Computed properties of Ta3TiC2 (Pm)

This crystal was modelled from Ta3NbC2 (Pm; itself made from Ta2C by substitution) by replacing Nb by Ti.

The geometry is from r2SCAN (our DFT code, 500 eV cutoff) under symmetry constraints. Values from PBEsol (our DFT code) follow a separate relaxation.

Computing times, on virtual CPUs of a shared AMD EPYC server
Method | k-points | One run
r2SCAN (our DFT code) | 8×12×7 | 1.8 min on 1 CPU
PBEsol (our DFT code) | 8×12×7 | 71 s on 1 CPU
SCAN (VASP) | 8×12×7 | not given
HSE06 (our DFT code) | 7×10×6 | 86 s on 4 CPUs
PBEsol+DMFT (w2dynamics) | 12×8×6 | not given
One run is the wall time to compute the 6-atom cell from scratch, at fixed geometry with those k-points, plus any analysis of its bands, orbitals and charges, which differs between methods. DMFT's k-points and times are for primitive cells, which can have fewer atoms, and one run covers its bands and all the iterations of its loop.

The formation energy's elemental references include diamond-cubic C. The plasma energy is the unscreened one, from the bands' slopes on the Fermi surface, which was sampled on a fine grid of its own, and not on the k-mesh. It is not the plasmon's energy, which is shifted by transitions between bands. Among metals that have been measured, Drude fits to optical data mostly come within 10% of such values for simple and noble metals. They are up to about 40% lower for transition metals and their compounds, and lower still for strongly correlated ones. The mean over directions is a root mean square. Spin-orbit coupling can matter with Ta: in tests on metals with 5d elements, it lowered the plasma energy by 5% typically and 17% at most. The product ρλ of resistivity and mean free path follows from the Fermi surface alone, which was sampled on a fine grid of its own, and not on the k-mesh. It assumes one mean free path λ for all electrons, and gives neither ρ nor λ by itself. The smaller it is, the less resistivity a thin film's or wire's surfaces add. As a guide to real films it is rough: among metals that have been measured, fits to resistivity against thickness match it for some, and are larger for most, at times tenfold. The mean over directions is a harmonic one. Spin-orbit coupling can matter with Ta: in tests on W and Pt, it raised ρλ by 10 to 25%.

The crystal is monoclinic (Pm). Its primitive cell in extended XYZ format, in Å:
6
Lattice="4.9296 0 0.0141 0 3.0902 0 0.0153 0 5.3612" pbc="T T T"
C 0.024 0 5.36
C 0.024 1.545 2.68
Ti 1.237 0 3.567
Ta 3.705 1.545 4.475
Ta 1.25 1.545 0.896
Ta 3.673 0 1.815

At 0 K, PBEsol finds it unstable against strain.

Formation energy (eV/atom): r2SCAN gives −0.739, PBEsol gives −0.664
Volume per atom (Å³): r2SCAN gives 13.61, PBEsol gives 13.38
Drude plasma energy (mean over directions), in eV: r2SCAN gives 3.63, PBEsol gives 3.72
Resistivity times mean free path, ρλ (mean over directions), in 10⁻¹⁶ Ω m²: r2SCAN gives 14.5, PBEsol gives 12.5

It has no band gap in r2SCAN, and the states at the Fermi level are mainly Ta d and Ti d. It has none in HSE06 either. Dynamical mean-field theory (PBEsol+DMFT in w2dynamics; U = 3.7 eV and J = 0.57 eV on Ti d) describes the paramagnet at 600 K. Such results depend on U and J. The paramagnet is a Fermi liquid. It has a mass enhancement of 1.0 and no large unscreened d moment.